Relaxed structures: Mn3FeAl4

One point defect at a time was put into Mn3FeAl4: Mn vacancy (next to 8 Al and 6 Mn); Al-on-Mn antisite (next to 8 Al and 6 Mn). The perfect cell has 32 atoms. Its lattice was held, and the atoms relaxed.

A neutral Mn vacancy (next to 8 Al and 6 Mn) in Mn3FeAl4 (P4/mmm), 32-atom cell, spin-polarized, relaxed in PBEsol:
{"group": "I4/mmm", "cell": {"a": 5.66, "c": 24.394}, "sites": [["Al", "16m", 0.2442, 0.2442, 0.0621], ["Al", "16m", 0.2488, 0.2488, 0.3066], ["Fe", "4d", 0, 0.5, 0.25], ["Fe", "4e", 0, 0, 0.2499], ["Mn", "2b", 0, 0, 0.5], ["Mn", "4c", 0, 0.5, 0], ["Mn", "4e", 0, 0, 0.1299], ["Mn", "4e", 0, 0, 0.3736], ["Mn", "8g", 0, 0.5, 0.1262]]}

A neutral Al-on-Mn antisite (next to 8 Al and 6 Mn) in Mn3FeAl4 (P4/mmm), 32-atom cell, spin-polarized, relaxed in PBEsol:
{"group": "I4/mmm", "cell": {"a": 5.66, "c": 24.394}, "sites": [["Al", "2a", 0, 0, 0], ["Al", "16m", 0.2423, 0.2423, 0.434], ["Al", "16m", 0.248, 0.248, 0.1941], ["Fe", "4d", 0, 0.5, 0.25], ["Fe", "4e", 0, 0, 0.2513], ["Mn", "2b", 0, 0, 0.5], ["Mn", "4c", 0, 0.5, 0], ["Mn", "4e", 0, 0, 0.1286], ["Mn", "4e", 0, 0, 0.3689], ["Mn", "8g", 0, 0.5, 0.1287]]}
